Relaxed structures: In8TeS2Se5

One point defect at a time was put into In8TeS2Se5: Se vacancy (site 5 of 5); In vacancy (site 7 of 8). The perfect cell has 48 atoms. Its lattice was held, and the atoms relaxed.

In8TeS2Se5 (P3m1), relaxed in r2SCAN+D3(BJ):
{"group": "P3m1", "cell": {"a": 4.024, "c": 33.764}, "sites": [["In", "1a", 0, 0, 0.3283], ["In", "1a", 0, 0, 0.4109], ["In", "1a", 0, 0, 0.8426], ["In", "1a", 0, 0, 0.9253], ["In", "1c", "2/3", "1/3", 0.0855], ["In", "1c", "2/3", "1/3", 0.1681], ["In", "1c", "2/3", "1/3", 0.5793], ["In", "1c", "2/3", "1/3", 0.6615], ["S", "1a", 0, 0, 0.1999], ["S", "1c", "2/3", "1/3", 0.9571], ["Se", "1a", 0, 0, 0.0482], ["Se", "1a", 0, 0, 0.542], ["Se", "1c", "2/3", "1/3", 0.291], ["Se", "1c", "2/3", "1/3", 0.4482], ["Se", "1c", "2/3", "1/3", 0.8052], ["Te", "1a", 0, 0, 0.7069]]}

In8TeS2Se5 (P3m1), relaxed in rVV10:
{"group": "P3m1", "cell": {"a": 4.113, "c": 33.587}, "sites": [["In", "1a", 0, 0, 0.0737], ["In", "1a", 0, 0, 0.1583], ["In", "1a", 0, 0, 0.5881], ["In", "1a", 0, 0, 0.6726], ["In", "1b", "1/3", "2/3", 0.3374], ["In", "1b", "1/3", "2/3", 0.4215], ["In", "1b", "1/3", "2/3", 0.8309], ["In", "1b", "1/3", "2/3", 0.9155], ["S", "1a", 0, 0, 0.7986], ["S", "1b", "1/3", "2/3", 0.0415], ["Se", "1a", 0, 0, 0.4598], ["Se", "1a", 0, 0, 0.9536], ["Se", "1b", "1/3", "2/3", 0.1968], ["Se", "1b", "1/3", "2/3", 0.5499], ["Se", "1b", "1/3", "2/3", 0.7107], ["Te", "1a", 0, 0, 0.2911]]}

A neutral Se vacancy (site 5 of 5) in In8TeS2Se5 (P3m1), 48-atom cell, relaxed in r2SCAN+D3(BJ):
{"group": "P31m", "cell": {"a": 6.969, "c": 33.764}, "sites": [["In", "1a", 0, 0, 0.3309], ["In", "1a", 0, 0, 0.4133], ["In", "1a", 0, 0, 0.841], ["In", "1a", 0, 0, 0.924], ["In", "2b", "1/3", "2/3", 0.3324], ["In", "2b", "1/3", "2/3", 0.4152], ["In", "2b", "1/3", "2/3", 0.8416], ["In", "2b", "1/3", "2/3", 0.9244], ["In", "3c", 0, 0.6667, 0.1694], ["In", "3c", 0, 0.6668, 0.0866], ["In", "3c", 0, 0.6938, 0.6568], ["In", "3c", 0, 0.7204, 0.5733], ["S", "1a", 0, 0, 0.2014], ["S", "2b", "1/3", "2/3", 0.2014], ["S", "3c", 0, 0.6673, 0.9562], ["Se", "1a", 0, 0, 0.0492], ["Se", "2b", "1/3", "2/3", 0.0493], ["Se", "2b", "1/3", "2/3", 0.5433], ["Se", "3c", 0, 0.6645, 0.2946], ["Se", "3c", 0, 0.6653, 0.8039], ["Se", "3c", 0, 0.6703, 0.4521], ["Te", "1a", 0, 0, 0.7107], ["Te", "2b", "1/3", "2/3", 0.6976]]}

A neutral Se vacancy (site 5 of 5) in In8TeS2Se5 (P3m1), 48-atom cell, relaxed in rVV10:
{"group": "P31m", "cell": {"a": 7.123, "c": 33.587}, "sites": [["In", "1a", 0, 0, 0.3297], ["In", "1a", 0, 0, 0.414], ["In", "1a", 0, 0, 0.84], ["In", "1a", 0, 0, 0.925], ["In", "2b", "1/3", "2/3", 0.3315], ["In", "2b", "1/3", "2/3", 0.4164], ["In", "2b", "1/3", "2/3", 0.8406], ["In", "2b", "1/3", "2/3", 0.9254], ["In", "3c", 0, 0.6667, 0.1704], ["In", "3c", 0, 0.6668, 0.0856], ["In", "3c", 0, 0.6938, 0.6579], ["In", "3c", 0, 0.7209, 0.572], ["S", "1a", 0, 0, 0.203], ["S", "2b", "1/3", "2/3", 0.2029], ["S", "3c", 0, 0.6674, 0.9576], ["Se", "1a", 0, 0, 0.0474], ["Se", "2b", "1/3", "2/3", 0.0474], ["Se", "2b", "1/3", "2/3", 0.5415], ["Se", "3c", 0, 0.6641, 0.2927], ["Se", "3c", 0, 0.6652, 0.8018], ["Se", "3c", 0, 0.6711, 0.4541], ["Te", "1a", 0, 0, 0.7132], ["Te", "2b", "1/3", "2/3", 0.6997]]}

A neutral In vacancy (site 7 of 8) in In8TeS2Se5 (P3m1), 48-atom cell, relaxed in r2SCAN+D3(BJ):
{"group": "P31m", "cell": {"a": 6.969, "c": 33.764}, "sites": [["In", "1a", 0, 0, 0.3289], ["In", "1a", 0, 0, 0.4116], ["In", "1a", 0, 0, 0.955], ["In", "2b", "1/3", "2/3", 0.3289], ["In", "2b", "1/3", "2/3", 0.4116], ["In", "2b", "1/3", "2/3", 0.8288], ["In", "2b", "1/3", "2/3", 0.9136], ["In", "3c", 0, 0.6602, 0.0816], ["In", "3c", 0, 0.6669, 0.5841], ["In", "3c", 0, 0.6676, 0.1646], ["In", "3c", 0, 0.6687, 0.6665], ["S", "1a", 0, 0, 0.1965], ["S", "2b", "1/3", "2/3", 0.1961], ["S", "3c", 0, 0.6507, 0.9536], ["Se", "1a", 0, 0, 0.0448], ["Se", "1a", 0, 0, 0.5463], ["Se", "2b", "1/3", "2/3", 0.0436], ["Se", "2b", "1/3", "2/3", 0.5464], ["Se", "3c", 0, 0.6666, 0.2912], ["Se", "3c", 0, 0.6667, 0.449], ["Se", "3c", 0, 0.7064, 0.8093], ["Te", "1a", 0, 0, 0.7129], ["Te", "2b", "1/3", "2/3", 0.712]]}

A neutral In vacancy (site 7 of 8) in In8TeS2Se5 (P3m1), 48-atom cell, relaxed in rVV10:
{"group": "P31m", "cell": {"a": 7.123, "c": 33.587}, "sites": [["In", "1a", 0, 0, 0.3281], ["In", "1a", 0, 0, 0.4128], ["In", "1a", 0, 0, 0.9553], ["In", "2b", "1/3", "2/3", 0.328], ["In", "2b", "1/3", "2/3", 0.4128], ["In", "2b", "1/3", "2/3", 0.8268], ["In", "2b", "1/3", "2/3", 0.9138], ["In", "3c", 0, 0.6574, 0.0818], ["In", "3c", 0, 0.6666, 0.1668], ["In", "3c", 0, 0.6676, 0.5824], ["In", "3c", 0, 0.6702, 0.6668], ["S", "1a", 0, 0, 0.1989], ["S", "2b", "1/3", "2/3", 0.199], ["S", "3c", 0, 0.651, 0.9548], ["Se", "1a", 0, 0, 0.0454], ["Se", "1a", 0, 0, 0.5434], ["Se", "2b", "1/3", "2/3", 0.0424], ["Se", "2b", "1/3", "2/3", 0.5439], ["Se", "3c", 0, 0.6666, 0.4512], ["Se", "3c", 0, 0.6667, 0.2896], ["Se", "3c", 0, 0.7083, 0.8071], ["Te", "1a", 0, 0, 0.7147], ["Te", "2b", "1/3", "2/3", 0.7128]]}
